Relaxed structures: Mg3ZnIn2

Films of Mg3ZnIn2 with (110) faces were cut to different thicknesses. Each has the bulk's composition, and bare surfaces. Indices refer to the conventional cell of the ordered crystal (P4/mmm). The in-plane lattice was held at the bulk's, and all atoms relaxed.

Mg3ZnIn2 (P4/mmm), relaxed in PBEsol (VASP):
{"group": "P4/mmm", "cell": {"a": 3.139, "c": 12.644}, "sites": [["In", "2h", 0.5, 0.5, 0.1777], ["Mg", "1a", 0, 0, 0], ["Mg", "2g", 0, 0, 0.3594], ["Zn", "1d", 0.5, 0.5, 0.5]]}

The (110) surface of Mg3ZnIn2 (P4/mmm), 4.4 Å film, relaxed in r2SCAN (VASP):
12
Lattice="12.6691 0 0 0 4.4522 0 0 0 15.2198" pbc="T T F"
In 2.134 0 6.462
In 10.535 0 6.462
Mg 0 2.226 6.48
Mg 4.32 2.226 6.487
Mg 8.349 2.226 6.487
Zn 6.335 0 6.918
Zn 6.335 2.226 8.302
Mg 0 0 8.74
Mg 4.32 0 8.733
Mg 8.349 0 8.733
In 2.134 2.226 8.758
In 10.535 2.226 8.758

The (110) surface of Mg3ZnIn2 (P4/mmm), 4.4 Å film, relaxed in PBEsol (VASP):
12
Lattice="12.6438 0 0 0 4.4395 0 0 0 15.2198" pbc="T T F"
In 2.138 0 6.472
In 10.506 0 6.472
Mg 0 2.22 6.459
Mg 4.329 2.22 6.467
Mg 8.315 2.22 6.467
Zn 6.322 0 6.896
Zn 6.322 2.22 8.324
In 2.138 2.22 8.748
In 10.506 2.22 8.748
Mg 0 0 8.761
Mg 4.329 0 8.753
Mg 8.315 0 8.753

The (110) surface of Mg3ZnIn2 (P4/mmm), 6.7 Å film, relaxed in r2SCAN (VASP):
18
Lattice="12.6691 0 0 0 4.4522 0 0 0 17.4396" pbc="T T F"
In 2.158 0 6.273
In 10.512 0 6.273
Mg 0 2.226 6.391
Mg 4.483 2.226 6.576
Mg 8.186 2.226 6.576
Zn 6.335 0 7.136
Mg 0 0 8.72
Mg 4.099 0 8.72
Mg 8.57 0 8.72
In 2.093 2.226 8.72
Zn 6.335 2.226 8.72
In 10.576 2.226 8.72
Zn 6.335 0 10.304
Mg 4.483 2.226 10.864
Mg 8.186 2.226 10.864
Mg 0 2.226 11.049
In 2.158 0 11.167
In 10.512 0 11.167

The (110) surface of Mg3ZnIn2 (P4/mmm), 6.7 Å film, relaxed in PBEsol (VASP):
18
Lattice="12.6438 0 0 0 4.4395 0 0 0 17.4396" pbc="T T F"
In 2.152 0 6.296
In 10.491 0 6.296
Mg 0 2.22 6.373
Mg 4.475 2.22 6.546
Mg 8.168 2.22 6.546
Zn 6.322 0 7.102
Mg 0 0 8.72
Mg 4.111 0 8.72
Mg 8.533 0 8.72
In 2.093 2.22 8.72
Zn 6.322 2.22 8.72
In 10.551 2.22 8.72
Zn 6.322 0 10.338
Mg 4.475 2.22 10.894
Mg 8.168 2.22 10.894
In 2.152 0 11.144
In 10.491 0 11.144
Mg 0 2.22 11.066

The (110) surface of Mg3ZnIn2 (P4/mmm), 8.9 Å film, relaxed in r2SCAN (VASP):
24
Lattice="12.6691 0 0 0 4.4522 0 0 0 19.6595" pbc="T T F"
In 2.256 0 6.223
In 10.413 0 6.223
Mg 0 2.226 6.307
Mg 4.582 2.226 6.585
Mg 8.087 2.226 6.585
Zn 6.335 0 7.033
In 2.121 2.226 8.57
In 10.548 2.226 8.57
Mg 0 0 8.657
Mg 4.226 0 8.777
Mg 8.443 0 8.777
Zn 6.335 2.226 8.91
Zn 6.335 0 10.75
Mg 4.226 2.226 10.882
Mg 8.443 2.226 10.882
Mg 0 2.226 11.003
In 2.121 0 11.089
In 10.548 0 11.089
Zn 6.335 2.226 12.627
Mg 4.582 0 13.074
Mg 8.087 0 13.074
Mg 0 0 13.352
In 2.256 2.226 13.436
In 10.413 2.226 13.436

The (110) surface of Mg3ZnIn2 (P4/mmm), 8.9 Å film, relaxed in PBEsol (VASP):
24
Lattice="12.6438 0 0 0 4.4395 0 0 0 19.6595" pbc="T T F"
In 2.253 0 6.25
In 10.391 0 6.25
Mg 0 2.22 6.298
Mg 4.551 2.22 6.537
Mg 8.093 2.22 6.537
Zn 6.322 0 6.971
In 2.129 2.22 8.591
In 10.515 2.22 8.591
Mg 0 0 8.661
Mg 4.256 0 8.771
Mg 8.387 0 8.771
Zn 6.322 2.22 8.862
Zn 6.322 0 10.797
Mg 4.256 2.22 10.888
Mg 8.387 2.22 10.888
Mg 0 2.22 10.999
In 2.129 0 11.069
In 10.515 0 11.069
Zn 6.322 2.22 12.689
Mg 4.551 0 13.123
Mg 8.093 0 13.123
Mg 0 0 13.361
In 2.253 2.22 13.41
In 10.391 2.22 13.41
